Orthorhombic ScZr4Mg from first principles

This crystal was built from ScZr4In (Cmmm) by replacing In by Mg.

The geometry is from PBEsol (420 eV cutoff) under symmetry constraints. Values from the hybrid HSE06, the machine-learned potential PET-MAD-S 1.6 and r2SCAN follow a separate relaxation.

Computing times, on virtual CPUs of a shared Intel Xeon server
Method | k-points | One run
PBEsol | 9×9×9 | 2.2 min on 1 CPU
r2SCAN | 9×9×9 | 2.8 min on 1 CPU
HSE06 | 7×7×7 | 1.9 min on 6 CPUs
PET-MAD-S 1.6 | n/a | under 1 s on 1 CPU
One run is the wall time to compute the 6-atom cell from scratch, at fixed geometry with those k-points, plus any analysis of its bands, orbitals and charges, which differs between methods.

HSE06 tends to make a metal's bands too wide and its moments too large, so a GGA is often nearer to measurement. The density of states is a broadened average over interpolated bands, and can be 20% or more from the value at the Fermi level itself.

Method | Formation energy (eV/atom) | Volume per atom (Å³) | Density of states at E_F (states/eV per atom) | Highest phonon at Γ (cm⁻¹)
PBEsol | 0.037 | 22.29 | 1.30 | 263
HSE06 | 0.056 | 23.73 | 0.74 | 248
PET-MAD-S 1.6 | 0.059 | 23.53 | n/a | 246
r2SCAN | 0.043 | 23.39 | 1.17 | 257

It has no band gap in PBEsol, and the states at the Fermi level are mainly Zr d. It has none in HSE06 either.

At 0 K, PBEsol finds it unstable against strain, though r2SCAN finds no imaginary vibration at the zone centre. In PBEsol it is unstable against its elements.

Orthorhombic, Cmmm (No. 65), with a = 4.608 Å, b = 14.491 Å, c = 4.007 Å
Sc 2a (0, 0, 0)
Zr 4i (0, 0.3362, 0), 4j (0, 0.1782, 1/2)
Mg 2c (0, 1/2, 1/2)